Relaxed structures: GeSi3C3Sn

One point defect at a time was put into GeSi3C3Sn: C vacancy (next to 1 Si); Sn interstitial. The perfect cell has 32 atoms. Its lattice was held, and the atoms relaxed.

A neutral C vacancy (next to 1 Si) in GeSi3C3Sn (P3m1), 32-atom cell, relaxed in PBE (VASP):
{"group": "P3m1", "cell": {"a": 6.77, "c": 11.515}, "sites": [["C", "1b", "1/3", "2/3", 0.0144], ["C", "1c", "2/3", "1/3", 0.2321], ["C", "3d", 0.1676, 0.3352, 0.2313], ["C", "3d", 0.3361, 0.168, 0.0203], ["C", "3d", 0.5026, 0.0052, 0.7507], ["Ge", "1b", "1/3", "2/3", 0.4885], ["Ge", "3d", 0.3088, 0.1544, 0.4857], ["Si", "1a", 0, 0, 0.6194], ["Si", "1b", "1/3", "2/3", 0.2792], ["Si", "1c", "2/3", "1/3", 0.0642], ["Si", "3d", 0.1664, 0.3328, 0.0639], ["Si", "3d", 0.3353, 0.1677, 0.2771], ["Si", "3d", 0.5056, 0.0112, 0.5902], ["Sn", "1b", "1/3", "2/3", 0.8195], ["Sn", "3d", 0.306, 0.153, 0.8219]]}

A neutral Sn interstitial in GeSi3C3Sn (P3m1), 32-atom cell, relaxed in PBE (VASP):
33
Lattice="3.3849 -5.8629 0 -6.7698 0 0 0 0 -11.5152" pbc="T T T"
Sn 1.537 -2.966 -9.46
Sn -1.748 -2.945 -9.47
Sn -3.492 -0.081 -9.467
Sn 3.292 -5.798 -9.417
C -5.217 -0.987 -8.673
C -1.754 -0.963 -8.687
C -0.114 -4.015 -8.61
C -3.483 -3.824 -8.64
Si -3.47 -2.964 -7
Si -5.053 -1.217 -6.856
Si -1.892 -1.189 -6.871
Si -0.182 -4.133 -6.772
Ge -3.364 -5.399 -5.836
Ge -0.108 -2.008 -5.614
Ge -3.472 -0.225 -5.433
Ge 1.734 -3.721 -5.328
Si -1.963 -3.549 -5.333
Sn -0.097 -0.19 -3.264
Si -1.788 -3.171 -3.035
Si 1.56 -3.163 -3.006
Si -3.494 -0.138 -3.017
C -1.668 -5.019 -2.479
C 1.462 -5.024 -2.48
C -0.113 -2.301 -2.519
C -3.5 -2.135 -2.534
Si -0.108 -2.129 -0.65
Si 1.577 -5.053 -0.625
Si -1.785 -5.048 -0.63
Si -3.494 -2.113 -0.64
C -1.794 -3.082 -0.12
C 1.577 -3.086 -0.117
C -3.491 -0.168 -0.107
C -0.101 -0.137 -0.12
